Trigonal Ti3Mo3Al2 from first principles

This crystal was derived from Ti3W3Al2 (R32; itself made from Nb3Mo3Al2 by substitution) by replacing W by Mo.

Structure relaxed by PBEsol in a DFT program. Relaxed separately: the machine-learned potential PET-OMat-S and r2SCAN.

Computing times, on virtual CPUs of a shared Intel Xeon (Granite Rapids) server
Method | k-points | One run
PBEsol | 7×7×7 | 78 s on 1 CPU
r2SCAN | 7×7×7 | 41 s on 1 CPU
PET-OMat-S | n/a | under 1 s on 1 CPU
One run is the wall time to compute the 8-atom cell from scratch, at fixed geometry with those k-points, plus any analysis of its bands, orbitals and charges, which differs between methods.

The density of states is a broadened average over interpolated bands, and can be 20% or more from the value at the Fermi level itself.

Property | Method and value
Formation energy (eV/atom) | PBEsol gives −0.267, PET-OMat-S gives −0.273, r2SCAN gives −0.290
Volume per atom (Å³) | PBEsol gives 15.36, PET-OMat-S gives 15.83, r2SCAN gives 15.69
Bulk modulus (GPa) | PBEsol gives 171, PET-OMat-S gives 149, r2SCAN gives 168
Density of states at E_F (states/eV per atom) | PBEsol gives 1.17, r2SCAN gives 1.06
Shear modulus (GPa) | PBEsol gives 61, PET-OMat-S gives 62, r2SCAN gives 63
Debye temperature from elasticity (K) | PBEsol gives 409, PET-OMat-S gives 413, r2SCAN gives 417
Highest phonon at Γ (cm⁻¹) | PBEsol gives 337, PET-OMat-S gives 311, r2SCAN gives 337

It has no band gap in PBEsol, and the states at the Fermi level are mainly Ti d and Mo d. The force field EAM disagrees on the volume per atom, giving 17.20 Å³.

At 0 K, PBEsol finds no imaginary vibration in a supercell of 64 atoms.

The crystal is trigonal (R32). Its primitive cell in extended XYZ format, in Å:
8
Lattice="3.526 2.0357 2.8538 -3.526 2.0357 2.8538 0 -4.0714 2.8538" pbc="T T T"
Al 0 0 6.438
Al 0 0 2.124
Ti -1.853 0 4.281
Ti 0.927 1.605 4.281
Ti 0.927 -1.605 4.281
Mo -1.75 2.036 2.854
Mo 2.638 0.498 2.854
Mo -0.888 -2.534 2.854